Relaxed structures: YRu3AlBi

In YRu3AlBi, every Bi atom was replaced by P, As, Sn or Sb. Each began in the structure of YRu3AlBi, and the atoms and the lattice relaxed within its symmetry.

YRu3AlBi (P-6m2), spin-polarized, unstable to distortion according to a learned potential, relaxed in HSE06 (doubtful):
{"group": "P-6m2", "cell": {"a": 5.688, "c": 4.006}, "sites": [["Al", "1a", 0, 0, 0], ["Bi", "1c", "1/3", "2/3", 0], ["Ru", "3k", 0.1572, 0.3143, 0.5], ["Y", "1e", "2/3", "1/3", 0]]}

YRu3AlAs (P-6m2), unstable to distortion according to a learned potential, relaxed in HSE06:
{"group": "P-6m2", "cell": {"a": 5.518, "c": 3.761}, "sites": [["Al", "1a", 0, 0, 0], ["As", "1c", "1/3", "2/3", 0], ["Ru", "3k", 0.1678, 0.3357, 0.5], ["Y", "1e", "2/3", "1/3", 0]]}

YRu3AlSn (P-6m2), relaxed in PBEsol:
{"group": "P-6m2", "cell": {"a": 5.527, "c": 4.045}, "sites": [["Al", "1a", 0, 0, 0], ["Ru", "3k", 0.16, 0.32, 0.5], ["Sn", "1c", "1/3", "2/3", 0], ["Y", "1e", "2/3", "1/3", 0]]}

YRu3AlSn (P-6m2), relaxed in HSE06:
{"group": "P-6m2", "cell": {"a": 5.574, "c": 3.997}, "sites": [["Al", "1a", 0, 0, 0], ["Ru", "3k", 0.1604, 0.3208, 0.5], ["Sn", "1c", "1/3", "2/3", 0], ["Y", "1e", "2/3", "1/3", 0]]}

YRu3AlSb (P-6m2), spin-polarized, relaxed in HSE06 (doubtful):
{"group": "P-6m2", "cell": {"a": 5.629, "c": 3.925}, "sites": [["Al", "1a", 0, 0, 0], ["Ru", "3k", 0.1612, 0.3224, 0.5], ["Sb", "1c", "1/3", "2/3", 0], ["Y", "1e", "2/3", "1/3", 0]]}
